Relaxed structures: PuAl3

One point defect at a time was put into PuAl3: Al vacancy; Pu-on-Al antisite; Pu vacancy. The perfect cell has 32 atoms. In each cell the atoms and the lattice relaxed.

A neutral Al vacancy in PuAl3 (Pm-3m), 32-atom cell, spin-polarized, not the ground state, relaxed in PBEsol:
{"group": "P4/mmm", "cell": {"a": 8.348, "c": 8.602}, "sites": [["Al", "1b", 0, 0, 0.5], ["Al", "1c", 0.5, 0.5, 0], ["Al", "1d", 0.5, 0.5, 0.5], ["Al", "2e", 0, 0.5, 0.5], ["Al", "2f", 0, 0.5, 0], ["Al", "8s", 0, 0.2528, 0.2605], ["Al", "8t", 0.2525, 0.5, 0.2456], ["Pu", "4j", 0.2374, 0.2374, 0], ["Pu", "4k", 0.2522, 0.2522, 0.5]]}

A neutral Pu-on-Al antisite in PuAl3 (Pm-3m), 32-atom cell, spin-polarized, not the ground state, relaxed in PBEsol:
{"group": "P4/mmm", "cell": {"a": 8.42, "c": 8.549}, "sites": [["Al", "1b", 0, 0, 0.5], ["Al", "1c", 0.5, 0.5, 0], ["Al", "1d", 0.5, 0.5, 0.5], ["Al", "2e", 0, 0.5, 0.5], ["Al", "2f", 0, 0.5, 0], ["Al", "8s", 0, 0.26, 0.2589], ["Al", "8t", 0.2532, 0.5, 0.2479], ["Pu", "1a", 0, 0, 0], ["Pu", "4j", 0.2421, 0.2421, 0], ["Pu", "4k", 0.2515, 0.2515, 0.5]]}

A neutral Pu vacancy in PuAl3 (Pm-3m), 32-atom cell, spin-polarized, not the ground state, relaxed in PBEsol:
{"group": "Pm-3m", "cell": {"a": 8.396}, "sites": [["Al", "12i", 0, 0.2429, 0.2429], ["Al", "12j", 0.249, 0.249, 0.5], ["Pu", "1b", 0.5, 0.5, 0.5], ["Pu", "3c", 0, 0.5, 0.5], ["Pu", "3d", 0, 0, 0.5]]}
